Relaxed structures: Cu2B2S2TeSe

In Cu2B2S2TeSe, every Cu atom was replaced by Ag or Au. Each began in the structure of Cu2B2S2TeSe, and the atoms and the lattice relaxed within its symmetry.

Cu2B2S2TeSe (C2), relaxed in SCAN+rVV10 (VASP):
{"group": "C2", "cell": {"a": 10.845, "b": 5.05, "c": 5.387, "beta": 118.51}, "sites": [["B", "4c", 0.1364, 0.76, 0.8971], ["Cu", "4c", 0.1493, 0.2379, 0.388], ["S", "4c", 0.2498, 0.0038, 0.8129], ["Se", "2a", 0, 0.9668, 0], ["Te", "2b", 0, 0.53, 0.5]]}

Cu2B2S2TeSe (C2), relaxed in r2SCAN+SOC (our DFT code):
{"group": "C2", "cell": {"a": 10.881, "b": 5.087, "c": 5.421, "beta": 118.43}, "sites": [["B", "4c", 0.1363, 0.761, 0.8969], ["Cu", "4c", 0.1499, 0.2343, 0.3906], ["S", "4c", 0.2493, 0.5041, 0.1858], ["Se", "2a", 0, 0.9677, 0], ["Te", "2b", 0, 0.5335, 0.5]]}

Cu2B2S2TeSe (C2), relaxed in rev-vdW-DF2 (CP2K):
{"group": "C2", "cell": {"a": 10.941, "b": 5.099, "c": 5.506, "beta": 118.6}, "sites": [["B", "4c", 0.1364, 0.762, 0.8968], ["Cu", "4c", 0.1532, 0.2313, 0.3936], ["S", "4c", 0.2489, 0.505, 0.1832], ["Se", "2a", 0, 0.9703, 0], ["Te", "2b", 0, 0.5332, 0.5]]}

Ag2B2S2TeSe (C2), relaxed in PBEsol (our DFT code):
{"group": "C2", "cell": {"a": 10.216, "b": 5.383, "c": 6.055, "beta": 120.82}, "sites": [["Ag", "4c", 0.1674, 0.6998, 0.9342], ["B", "4c", 0.1372, 0.2727, 0.3986], ["S", "4c", 0.2308, 0.0046, 0.633], ["Se", "2b", 0, 0.4673, 0.5], ["Te", "2a", 0, 0.0784, 0]]}

Ag2B2S2TeSe (C2), relaxed in SCAN+rVV10 (VASP):
{"group": "C2", "cell": {"a": 10.197, "b": 5.427, "c": 6.104, "beta": 120.95}, "sites": [["Ag", "4c", 0.1631, 0.7014, 0.9341], ["B", "4c", 0.1382, 0.272, 0.3999], ["S", "4c", 0.2305, 0.0045, 0.6303], ["Se", "2b", 0, 0.4635, 0.5], ["Te", "2a", 0, 0.0808, 0]]}

Ag2B2S2TeSe (C2), relaxed in r2SCAN+SOC (our DFT code):
{"group": "C2", "cell": {"a": 10.298, "b": 5.466, "c": 6.14, "beta": 120.97}, "sites": [["Ag", "4c", 0.1635, 0.7017, 0.9309], ["B", "4c", 0.1383, 0.2715, 0.4], ["S", "4c", 0.2326, 0.006, 0.6318], ["Se", "2b", 0, 0.4601, 0.5], ["Te", "2a", 0, 0.0816, 0]]}

Ag2B2S2TeSe (C2), relaxed in rev-vdW-DF2 (CP2K):
{"group": "C2", "cell": {"a": 10.175, "b": 5.471, "c": 6.244, "beta": 120.86}, "sites": [["Ag", "4c", 0.1703, 0.6897, 0.945], ["B", "4c", 0.139, 0.2771, 0.4017], ["S", "4c", 0.223, 0.0032, 0.6213], ["Se", "2b", 0, 0.474, 0.5], ["Te", "2a", 0, 0.086, 0]]}

Au2B2S2TeSe (C2), relaxed in PBEsol (our DFT code):
{"group": "C2", "cell": {"a": 10.125, "b": 5.565, "c": 6.256, "beta": 123.7}, "sites": [["Au", "4c", 0.2119, 0.6028, 0.9653], ["B", "4c", 0.1362, 0.3086, 0.3949], ["S", "4c", 0.2206, 0.0329, 0.6106], ["Se", "2b", 0, 0.4971, 0.5], ["Te", "2a", 0, 0.1144, 0]]}

Au2B2S2TeSe (C2), relaxed in r2SCAN (our DFT code):
{"group": "C2", "cell": {"a": 10.248, "b": 5.656, "c": 6.32, "beta": 123.95}, "sites": [["Au", "4c", 0.214, 0.5959, 0.9645], ["B", "4c", 0.1366, 0.3093, 0.3946], ["S", "4c", 0.2263, 0.0399, 0.6144], ["Se", "2b", 0, 0.4918, 0.5], ["Te", "2a", 0, 0.118, 0]]}

Au2B2S2TeSe (C2), relaxed in SCAN+rVV10 (VASP):
{"group": "C2", "cell": {"a": 10.144, "b": 5.618, "c": 6.293, "beta": 124.44}, "sites": [["Au", "4c", 0.2218, 0.0872, 0.4707], ["B", "4c", 0.1364, 0.8131, 0.8962], ["S", "4c", 0.2249, 0.5409, 0.1133], ["Se", "2a", 0, 0.9981, 0], ["Te", "2b", 0, 0.6196, 0.5]]}

Au2B2S2TeSe (C2), relaxed in r2SCAN+SOC (our DFT code):
{"group": "C2", "cell": {"a": 10.256, "b": 5.646, "c": 6.32, "beta": 124.11}, "sites": [["Au", "4c", 0.2164, 0.5934, 0.9665], ["B", "4c", 0.1365, 0.3102, 0.3949], ["S", "4c", 0.2267, 0.0406, 0.615], ["Se", "2b", 0, 0.4931, 0.5], ["Te", "2a", 0, 0.1184, 0]]}

Au2B2S2TeSe (C2), relaxed in rev-vdW-DF2 (CP2K):
{"group": "C2", "cell": {"a": 10.208, "b": 5.539, "c": 6.341, "beta": 122.81}, "sites": [["Au", "4c", 0.2028, 0.6168, 0.9641], ["B", "4c", 0.1371, 0.3044, 0.3957], ["S", "4c", 0.2166, 0.0262, 0.6075], ["Se", "2b", 0, 0.5002, 0.5], ["Te", "2a", 0, 0.1049, 0]]}
